Relaxed structures: PtNi3GeSi3

In PtNi3GeSi3, every Pt atom was replaced by Ru, Pd or Ir. Each began in the structure of PtNi3GeSi3, and the atoms and the lattice relaxed within its symmetry.

PdNi3GeSi3 (Pm), relaxed in PBEsol:
{"group": "Pm", "cell": {"a": 5.263, "b": 3.406, "c": 5.733, "beta": 90.35}, "sites": [["Ge", "1b", 0.8113, 0.5, 0.404], ["Ni", "1a", 0.0139, 0, 0.1894], ["Ni", "1a", 0.5024, 0, 0.3061], ["Ni", "1b", 0.4901, 0.5, 0.6919], ["Pd", "1b", 0.9945, 0.5, 0.8167], ["Si", "1a", 0.1953, 0, 0.5736], ["Si", "1a", 0.6667, 0, 0.9258], ["Si", "1b", 0.326, 0.5, 0.0924]]}
